Relaxed structures: Ag2TeI4

Biaxial strain was applied to Ag2TeI4 in the (100) plane. Positive strain is tensile. Indices refer to the conventional cell of the ordered crystal (I4/m). The atoms and the rest of the lattice relaxed, so that the only stress is the imposed one.

Ag2TeI4 (I4/m), relaxed in AM05 (VASP):
{"group": "I4/m", "cell": {"a": 8.499, "c": 7.675}, "sites": [["Ag", "4d", 0, 0.5, 0.25], ["I", "8h", 0.1552, 0.3137, 0], ["Te", "2a", 0, 0, 0]]}

Ag2TeI4 (I4/m), relaxed in r2SCAN+D3(BJ)-ATM (our DFT code):
{"group": "I4/m", "cell": {"a": 8.067, "c": 7.683}, "sites": [["Ag", "4d", 0, 0.5, 0.25], ["I", "8h", 0.1814, 0.6898, 0.5], ["Te", "2a", 0, 0, 0]]}

Ag2TeI4 (I4/m), -1.6% biaxial strain in the (100) plane, relaxed in HSE06 (our DFT code):
{"group": "C2/m", "cell": {"a": 11.803, "b": 7.742, "c": 8.273, "beta": 134.46}, "sites": [["Ag", "4h", 0, 0.2515, 0.5], ["I", "4i", 0.1711, 0, 0.8572], ["I", "4i", 0.1894, 0.5, 0.5182], ["Te", "2a", 0, 0, 0]]}

Ag2TeI4 (I4/m), -1.6% biaxial strain in the (100) plane, relaxed in PBEsol (our DFT code):
{"group": "C2/m", "cell": {"a": 11.215, "b": 7.45, "c": 7.871, "beta": 133.94}, "sites": [["Ag", "4h", 0, 0.2538, 0.5], ["I", "4i", 0.1807, 0.5, 0.8734], ["I", "4i", 0.1895, 0, 0.5101], ["Te", "2a", 0, 0, 0]]}

Ag2TeI4 (I4/m), -1.6% biaxial strain in the (100) plane, relaxed in r2SCAN (our DFT code):
{"group": "C2/m", "cell": {"a": 11.516, "b": 7.642, "c": 8.069, "beta": 134.09}, "sites": [["Ag", "4h", 0, 0.253, 0.5], ["I", "4i", 0.1843, 0, 0.5019], ["I", "4i", 0.1844, 0.5, 0.8705], ["Te", "2a", 0, 0, 0]]}

Ag2TeI4 (I4/m), -1.6% biaxial strain in the (100) plane, relaxed in r2SCAN+D3(BJ)-ATM (our DFT code):
{"group": "C2/m", "cell": {"a": 11.298, "b": 7.56, "c": 7.935, "beta": 133.81}, "sites": [["Ag", "4h", 0, 0.2544, 0.5], ["I", "4i", 0.1825, 0.5, 0.877], ["I", "4i", 0.1907, 0, 0.5089], ["Te", "2a", 0, 0, 0]]}

Ag2TeI4 (I4/m), -0.8% biaxial strain in the (100) plane, relaxed in HSE06 (our DFT code):
{"group": "C2/m", "cell": {"a": 11.845, "b": 7.805, "c": 8.342, "beta": 134.77}, "sites": [["Ag", "4h", 0, 0.2506, 0.5], ["I", "4i", 0.1685, 0, 0.8554], ["I", "4i", 0.1883, 0.5, 0.5196], ["Te", "2a", 0, 0, 0]]}

Ag2TeI4 (I4/m), -0.8% biaxial strain in the (100) plane, relaxed in PBEsol (our DFT code):
{"group": "C2/m", "cell": {"a": 11.269, "b": 7.51, "c": 7.935, "beta": 134.52}, "sites": [["Ag", "4h", 0, 0.2515, 0.5], ["I", "4i", 0.1801, 0.5, 0.87], ["I", "4i", 0.1888, 0, 0.5096], ["Te", "2a", 0, 0, 0]]}

Ag2TeI4 (I4/m), -0.8% biaxial strain in the (100) plane, relaxed in r2SCAN (our DFT code):
{"group": "C2/m", "cell": {"a": 11.562, "b": 7.705, "c": 8.136, "beta": 134.58}, "sites": [["Ag", "4h", 0, 0.2512, 0.5], ["I", "4i", 0.1832, 0, 0.5008], ["I", "4i", 0.1837, 0.5, 0.8675], ["Te", "2a", 0, 0, 0]]}

Ag2TeI4 (I4/m), -0.8% biaxial strain in the (100) plane, relaxed in r2SCAN+D3(BJ)-ATM (our DFT code):
{"group": "C2/m", "cell": {"a": 11.356, "b": 7.622, "c": 8.0, "beta": 134.44}, "sites": [["Ag", "4h", 0, 0.2519, 0.5], ["I", "4i", 0.182, 0.5, 0.874], ["I", "4i", 0.1905, 0, 0.509], ["Te", "2a", 0, 0, 0]]}

Ag2TeI4 (I4/m), +0.8% biaxial strain in the (100) plane, relaxed in HSE06 (our DFT code):
{"group": "C2/m", "cell": {"a": 11.907, "b": 7.931, "c": 8.404, "beta": 134.6}, "sites": [["Ag", "4h", 0, 0.2503, 0.5], ["I", "4i", 0.1631, 0, 0.849], ["I", "4i", 0.1888, 0.5, 0.5266], ["Te", "2a", 0, 0, 0]]}

Ag2TeI4 (I4/m), +0.8% biaxial strain in the (100) plane, relaxed in PBEsol (our DFT code):
{"group": "C2/m", "cell": {"a": 11.328, "b": 7.631, "c": 7.972, "beta": 134.6}, "sites": [["Ag", "4h", 0, 0.251, 0.5], ["I", "4i", 0.1795, 0.5, 0.8652], ["I", "4i", 0.1853, 0, 0.507], ["Te", "2a", 0, 0, 0]]}

Ag2TeI4 (I4/m), +0.8% biaxial strain in the (100) plane, relaxed in r2SCAN (our DFT code):
{"group": "C2/m", "cell": {"a": 11.622, "b": 7.829, "c": 8.174, "beta": 134.64}, "sites": [["Ag", "4h", 0, 0.251, 0.5], ["I", "4i", 0.1796, 0, 0.4979], ["I", "4i", 0.1834, 0.5, 0.8633], ["Te", "2a", 0, 0, 0]]}

Ag2TeI4 (I4/m), +0.8% biaxial strain in the (100) plane, relaxed in r2SCAN+D3(BJ)-ATM (our DFT code):
{"group": "C2/m", "cell": {"a": 11.404, "b": 7.745, "c": 8.031, "beta": 134.52}, "sites": [["Ag", "4h", 0, 0.2513, 0.5], ["I", "4i", 0.1814, 0.5, 0.8701], ["I", "4i", 0.1878, 0, 0.5071], ["Te", "2a", 0, 0, 0]]}

Ag2TeI4 (I4/m), +1.6% biaxial strain in the (100) plane, relaxed in HSE06 (our DFT code):
{"group": "C2/m", "cell": {"a": 11.941, "b": 7.994, "c": 8.411, "beta": 134.3}, "sites": [["Ag", "4h", 0, 0.2506, 0.5], ["I", "4i", 0.16, 0, 0.845], ["I", "4i", 0.1897, 0.5, 0.5311], ["Te", "2a", 0, 0, 0]]}

Ag2TeI4 (I4/m), +1.6% biaxial strain in the (100) plane, relaxed in PBEsol (our DFT code):
{"group": "C2/m", "cell": {"a": 11.357, "b": 7.692, "c": 7.947, "beta": 134.29}, "sites": [["Ag", "4h", 0, 0.2514, 0.5], ["I", "4i", 0.18, 0.5, 0.8634], ["I", "4i", 0.1833, 0, 0.5062], ["Te", "2a", 0, 0, 0]]}

Ag2TeI4 (I4/m), +1.6% biaxial strain in the (100) plane, relaxed in r2SCAN (our DFT code):
{"group": "C2/m", "cell": {"a": 11.659, "b": 7.891, "c": 8.152, "beta": 134.36}, "sites": [["Ag", "4h", 0, 0.2514, 0.5], ["I", "4i", 0.1777, 0, 0.4971], ["I", "4i", 0.1839, 0.5, 0.8615], ["Te", "2a", 0, 0, 0]]}

Ag2TeI4 (I4/m), +1.6% biaxial strain in the (100) plane, relaxed in r2SCAN+D3(BJ)-ATM (our DFT code):
{"group": "C2/m", "cell": {"a": 11.412, "b": 7.806, "c": 7.999, "beta": 134.1}, "sites": [["Ag", "4h", 0, 0.2522, 0.5], ["I", "4i", 0.1816, 0.5, 0.8687], ["I", "4i", 0.1859, 0, 0.5061], ["Te", "2a", 0, 0, 0]]}

Ag2TeI4 (I4/m), +1.6% biaxial strain in the (100) plane, other dimensions held, relaxed in HSE06 (our DFT code):
{"group": "C2/m", "cell": {"a": 11.991, "b": 7.994, "c": 8.411, "beta": 134.55}, "sites": [["Ag", "4h", 0, 0.2513, 0.5], ["I", "4i", 0.1594, 0, 0.4734], ["I", "4i", 0.1886, 0.5, 0.8479], ["Te", "2a", 0, 0, 0]]}

Ag2TeI4 (I4/m), +1.6% biaxial strain in the (100) plane, other dimensions held, relaxed in PBEsol (our DFT code):
{"group": "C2/m", "cell": {"a": 11.407, "b": 7.692, "c": 8.001, "beta": 134.55}, "sites": [["Ag", "4h", 0, 0.251, 0.5], ["I", "4i", 0.1803, 0.5, 0.8621], ["I", "4i", 0.1818, 0, 0.504], ["Te", "2a", 0, 0, 0]]}

Ag2TeI4 (I4/m), +1.6% biaxial strain in the (100) plane, other dimensions held, relaxed in r2SCAN (our DFT code):
{"group": "C2/m", "cell": {"a": 11.695, "b": 7.891, "c": 8.204, "beta": 134.55}, "sites": [["Ag", "4h", 0, 0.2512, 0.5], ["I", "4i", 0.1762, 0, 0.4948], ["I", "4i", 0.1839, 0.5, 0.8602], ["Te", "2a", 0, 0, 0]]}

Ag2TeI4 (I4/m), +1.6% biaxial strain in the (100) plane, other dimensions held, relaxed in r2SCAN+D3(BJ)-ATM (our DFT code):
{"group": "C2/m", "cell": {"a": 11.5, "b": 7.806, "c": 8.067, "beta": 134.55}, "sites": [["Ag", "4h", 0, 0.2509, 0.5], ["I", "4i", 0.1824, 0.5, 0.8671], ["I", "4i", 0.1849, 0, 0.5048], ["Te", "2a", 0, 0, 0]]}
